Relaxed structures from a DFT study of interstitial Cl in La2O3 (P-3m1)

They can include metastable forms and reference structures, such as a clean host or a free molecule. Learned potentials proposed many of the starting structures, and made any amorphous part.

A periodic cell (1 Cl, 24 La and 36 O atoms, charge -1), relaxed in DD-RSH-CAM:
61
Lattice="7.8705 0 -6.1266 -3.9353 6.8161 -6.1266 3.9353 6.8161 6.1266" pbc="T T T"
O 3.948 9.246 -8.401
O 5.86 5.667 -8.177
O 1.977 5.687 -8.022
La 2.085 8.046 -7.71
La 3.952 4.469 -7.581
La 5.83 8.026 -7.582
O 6.255 3.218 -6.271
O -0.022 6.943 -6.103
O 3.868 7.285 -6.134
O 2.046 10.27 -6.051
O 5.851 10.316 -6.105
O 7.832 13.588 -6.102
O 7.497 7.135 -5.99
O 4.027 4.62 -5.178
La 1.867 5.788 -5.08
La 7.932 2.301 -4.659
La 4.016 2.305 -4.601
La -2.072 5.704 -4.58
La 5.912 5.829 -4.637
La 7.812 9.099 -4.551
La 5.887 12.484 -4.588
La -0.063 8.998 -4.515
La 3.849 9.097 -4.547
O -0.143 4.654 -4.087
O 5.939 1.117 -3.98
O 7.864 4.655 -4.048
O -1.992 7.89 -3.852
O 7.81 11.372 -3.916
O 1.9 7.717 -3.821
O 5.826 8.035 -3.831
O 3.981 11.374 -3.831
Cl 2.286 4.017 -3.063
O 0.045 2.225 -2.223
O 5.735 5.592 -2.228
O 9.835 5.696 -2.164
O -0.046 9.135 -2.168
O 4.163 2.366 -2.128
O 3.791 9.056 -2.145
O 7.901 9.059 -2.087
O 1.952 12.53 -2.127
La 7.862 4.617 -1.556
La 2.106 1.219 -1.52
La -0.051 4.505 -1.53
La 5.831 7.969 -1.463
La 9.918 7.964 -1.524
La 3.87 11.285 -1.491
La -0.011 11.399 -1.523
La 1.863 8.02 -1.398
La 4.035 4.549 -1.021
O 1.901 5.766 -0.896
O 5.626 10.056 -0.12
O 1.828 10.232 -0.088
O 7.869 6.743 0.04
O 2.079 3.042 0.134
O 4.308 6.911 0.148
La 1.968 5.735 1.509
La 4.056 9.11 1.548
La 5.983 5.751 1.616
O 3.94 4.556 2.05
O 1.983 7.985 2.094
O 6.084 7.971 2.228

A periodic cell (1 Cl, 24 La and 36 O atoms, net moment 1 μB), relaxed in DD-RSH-CAM:
61
Lattice="7.8705 0 -6.1266 -3.9353 6.8161 -6.1266 3.9353 6.8161 6.1266" pbc="T T T"
O 3.957 9.22 -8.403
O 5.819 5.695 -8.196
O 1.965 5.684 -8.083
La 2.065 8.037 -7.724
La 3.922 4.486 -7.578
La 5.804 8.029 -7.607
O 6.211 3.24 -6.251
O 3.857 7.268 -6.169
O -0.012 6.955 -6.09
O 2.053 10.271 -6.088
O 5.827 10.269 -6.104
O 7.846 13.598 -6.087
O 7.671 6.985 -6.023
O 3.991 4.62 -5.161
La 1.857 5.806 -5.071
La 7.924 2.301 -4.661
La 3.989 2.324 -4.587
La -2.069 5.728 -4.598
La 5.895 5.727 -4.599
La 3.906 9.088 -4.584
La 5.894 12.492 -4.597
La -0.045 8.993 -4.493
La 7.868 9.127 -4.533
O -0.156 4.635 -4.098
O 5.926 1.124 -3.997
O 7.869 4.629 -4.003
O 5.91 7.966 -3.929
O 3.977 11.378 -3.863
O 7.822 11.36 -3.942
O 1.93 7.739 -3.829
O -1.991 7.908 -3.849
Cl 2.296 4.154 -2.957
O 0.036 2.216 -2.211
O 5.726 5.561 -2.237
O 3.878 9.056 -2.198
O 4.145 2.378 -2.138
O 9.849 5.682 -2.129
O -0.045 9.128 -2.137
O 7.898 9.074 -2.117
O 1.974 12.545 -2.108
La -0.147 4.48 -1.559
La 2.1 1.243 -1.505
La 7.862 4.602 -1.533
La 5.858 7.939 -1.482
La 9.903 7.957 -1.502
La 3.897 11.286 -1.511
La 0.014 11.402 -1.502
La 1.922 8.089 -1.438
La 4.105 4.516 -0.941
O 1.568 5.893 -0.784
O 5.637 10.041 -0.119
O 1.865 10.192 -0.102
O 7.838 6.766 0.023
O 4.253 6.858 0.08
O 2.126 3.092 0.151
La 4.041 9.114 1.547
La 1.985 5.708 1.566
La 5.998 5.773 1.632
O 3.984 4.55 2.081
O 1.985 7.974 2.123
O 6.052 7.999 2.236

A periodic cell (24 La and 36 O atoms), relaxed in HSE06:
60
Lattice="7.8705 0 -6.1266 -3.9353 6.8161 -6.1266 3.9353 6.8161 6.1266" pbc="T T T"
O 1.945 5.679 -8.287
O 5.886 5.68 -8.289
O 3.916 9.089 -8.289
La 3.916 4.545 -7.638
La 1.948 7.954 -7.639
La 5.884 7.951 -7.64
O 5.889 3.397 -6.124
O -0.032 6.819 -6.123
O 3.918 6.818 -6.126
O 7.854 6.817 -6.12
O 5.882 10.236 -6.118
La 3.914 2.273 -4.607
La 7.849 2.271 -4.605
La -1.985 5.682 -4.606
La 1.954 5.682 -4.606
La 5.885 5.685 -4.607
La -0.023 9.09 -4.602
La 3.915 9.096 -4.605
La 7.85 9.095 -4.606
La 5.884 12.493 -4.606
O -0.013 4.549 -3.953
O 3.918 4.545 -3.953
O 7.85 4.545 -3.955
O 1.948 7.953 -3.953
O 5.881 7.957 -3.956
O 5.883 1.133 -3.947
O -1.986 7.954 -3.946
O 3.915 11.364 -3.948
O 7.852 11.365 -3.946
O -0.019 2.276 -2.172
O 3.92 2.278 -2.164
O 1.953 5.685 -2.166
O 5.885 5.686 -2.173
O 9.816 5.686 -2.169
O -0.018 9.09 -2.163
O 3.915 9.092 -2.164
O 7.851 9.09 -2.17
O 1.944 12.498 -2.172
La 1.95 1.139 -1.511
La -0.015 4.543 -1.51
La 3.923 4.548 -1.512
La 7.849 4.548 -1.513
La 1.947 7.956 -1.513
La 5.885 7.954 -1.509
La 9.82 7.958 -1.514
La -0.022 11.364 -1.512
La 3.908 11.365 -1.512
O 1.943 3.403 0.003
O 5.887 3.418 0
O 3.934 6.819 0.008
O 7.847 6.822 0.003
O 11.79 6.818 0.006
O 1.941 10.242 0.001
O 5.891 10.213 0.01
La 1.943 5.684 1.524
La 5.882 5.684 1.518
La 3.922 9.09 1.522
O 3.913 4.545 2.171
O 1.949 7.957 2.168
O 5.887 7.956 2.177

A periodic cell (1 Cl, 24 La and 36 O atoms, charge +3), relaxed in HSE06:
61
Lattice="7.8705 0 -6.1266 -3.9353 6.8161 -6.1266 3.9353 6.8161 6.1266" pbc="T T T"
O 6.033 5.65 -8.232
O 3.93 9.063 -8.219
O 1.966 5.615 -8.113
La 1.979 7.91 -7.595
La 5.924 7.919 -7.599
La 4.012 4.603 -7.548
O -0.042 6.896 -6.163
O 6.038 3.391 -6.134
O 4.023 6.822 -6.132
O 6.046 10.182 -6.133
La 2.06 5.69 -4.654
La 4.062 2.337 -4.615
La 5.995 5.734 -4.586
La -0.042 9.068 -4.624
La 3.957 9.065 -4.597
La 7.925 9.121 -4.628
La 7.918 2.395 -4.469
La -1.794 5.651 -4.476
La 5.953 12.344 -4.319
O 0.119 4.513 -4.02
O 4.026 4.57 -4.023
O 1.99 7.972 -4.029
O 5.95 7.992 -3.964
O 5.969 1.047 -3.925
O -1.989 7.94 -3.912
O 3.904 11.355 -3.941
O 7.983 11.405 -3.872
O 7.961 4.595 -3.81
O 0.228 2.303 -2.272
O 4.06 2.332 -2.228
O 2.046 5.716 -2.244
O 5.914 5.722 -2.175
O 0.024 8.994 -2.211
O 3.961 9.089 -2.17
O 7.894 9.183 -2.199
O 1.924 12.473 -2.168
O 9.515 5.98 -1.8
La 2.193 1.15 -1.653
La 9.957 8.381 -1.67
La 2 7.95 -1.56
La 5.932 8.026 -1.578
La 0.17 4.561 -1.526
La 3.973 4.588 -1.54
La 0.03 11.148 -1.485
La 3.851 11.341 -1.463
La 7.685 4.409 -1.425
O 9.198 6.318 -0.461
O 7.879 6.804 -0.261
O 1.899 10.243 -0.129
Cl 0.077 0.032 -0.019
O 2.01 3.522 0.011
O 5.87 3.487 -0.001
O 0.131 6.778 0.047
O 5.999 10.111 0.039
O 3.941 6.747 0.066
La 1.969 5.756 1.393
La 4.137 9.045 1.442
La 5.775 5.584 1.595
O 6.099 7.861 2.068
O 2.071 8.024 2.139
O 3.786 4.546 2.308

A periodic cell (1 Cl, 24 La and 36 O atoms, charge +3, net moment 2 μB), relaxed in DD-RSH-CAM:
61
Lattice="7.8705 0 -6.1266 -3.9353 6.8161 -6.1266 3.9353 6.8161 6.1266" pbc="T T T"
O 6.093 5.602 -8.233
O 4.013 9.109 -8.214
O 2.008 5.481 -8.046
La 4.143 4.523 -7.582
La 2.082 7.869 -7.556
La 5.952 7.863 -7.617
O 4.03 6.771 -6.178
O -0.052 6.856 -6.183
O 5.968 3.281 -6.124
O 2.091 3.369 -6.115
Cl -3.91 6.793 -6.115
O 6.006 10.344 -6.073
La 7.889 9.134 -4.675
La 2.123 5.717 -4.571
La 6.005 5.759 -4.622
La -0.033 9.005 -4.641
La 3.89 9.19 -4.636
La 4.223 2.32 -4.505
La 7.947 2.342 -4.481
La -1.76 5.593 -4.497
La 5.986 12.289 -4.291
O 0.202 4.51 -3.996
O 4.064 4.557 -3.963
O 2.005 7.952 -4.009
O 5.872 8.028 -4.037
O 7.913 4.55 -3.934
O -1.967 7.879 -3.899
O 3.879 11.449 -3.909
O 6.028 0.995 -3.808
O 8.034 11.358 -3.833
O 0.12 2.249 -2.293
O 9.861 5.762 -2.257
O 4.143 2.328 -2.153
O 2.105 5.698 -2.157
O 6.018 5.76 -2.189
O 0.015 9.004 -2.19
O 7.861 9.068 -2.209
O 3.895 9.174 -2.183
O 1.837 12.558 -2.218
La 9.908 8.108 -1.763
La 5.818 8.025 -1.689
La 2.167 1.238 -1.642
La -0.07 11.229 -1.623
La 0.206 4.48 -1.512
La 7.946 4.513 -1.535
La 4.097 4.589 -1.5
La 1.985 7.954 -1.529
La 3.732 11.447 -1.494
O 1.954 3.309 -0.048
O 5.999 3.5 0.027
O 8.672 6.695 -0.036
O 0.06 6.812 0.049
O 4.019 6.824 0.022
O 1.975 10.314 -0.049
O 7.413 6.963 0.066
La 1.966 5.725 1.484
La 4.026 9.048 1.464
La 5.757 5.646 1.562
O 2.023 8.035 2.034
O 3.854 4.446 2.122
O 6.093 8.058 2.067

A periodic cell (1 Cl, 24 La and 36 O atoms, atomic moments summing to 0.9 μB), relaxed in r2SCAN:
61
Lattice="7.8705 0 -6.1266 -3.9353 6.8161 -6.1266 3.9353 6.8161 6.1266" pbc="T T T"
O 5.871 5.771 -8.29
O 1.914 5.706 -8.199
O 3.9 9.152 -8.187
La 3.925 4.63 -7.626
La 1.936 8.015 -7.581
La 5.919 8.042 -7.549
O 5.997 3.429 -6.156
O 2.007 3.471 -6.101
O 3.949 6.883 -6.116
O 0.061 6.974 -6.118
O 5.902 10.262 -6.141
La 3.981 2.32 -4.707
La 2.027 5.71 -4.669
La 6.02 5.749 -4.692
La -2.001 5.856 -4.631
La 3.997 9.092 -4.609
La 7.932 9.231 -4.616
La 7.803 2.298 -4.453
La 0.124 9.04 -4.476
La 5.795 12.488 -4.535
O 4.042 4.616 -4.07
O 7.925 4.585 -3.968
O -0.02 4.677 -4.05
O 5.991 8.032 -3.992
O 5.871 1.139 -3.9
O 2.075 7.951 -3.906
O 3.85 11.318 -3.933
O 7.868 11.451 -3.906
O -1.883 8.109 -3.721
O 0.093 2.37 -2.308
O 3.982 2.399 -2.289
O 6.008 5.78 -2.253
O 9.801 5.775 -2.305
O 2.009 5.656 -2.233
O 1.944 12.498 -2.227
O 0.114 9.074 -2.067
O 4.004 9.101 -2.12
O 7.929 9.166 -2.142
La 2.092 1.121 -1.753
La -0.079 4.648 -1.662
La 4.101 4.662 -1.669
La 7.945 4.637 -1.511
La 2.046 7.921 -1.473
La 6.001 8.011 -1.513
La 9.942 8.034 -1.519
La -0.025 11.367 -1.539
La 3.881 11.363 -1.491
O 11.086 6.374 -0.159
Cl 2.029 3.466 -0.032
O 5.848 3.473 -0.012
O 0.065 6.8 -0.005
O 3.947 6.799 -0.049
O 7.861 6.808 -0.031
O 1.994 10.314 -0.008
O 0.899 0.754 0.179
La 5.852 5.645 1.434
La 3.991 9.203 1.439
La 1.985 5.871 1.549
O 5.944 7.961 1.977
O 2.017 8.106 2.135
O 3.898 4.532 2.171
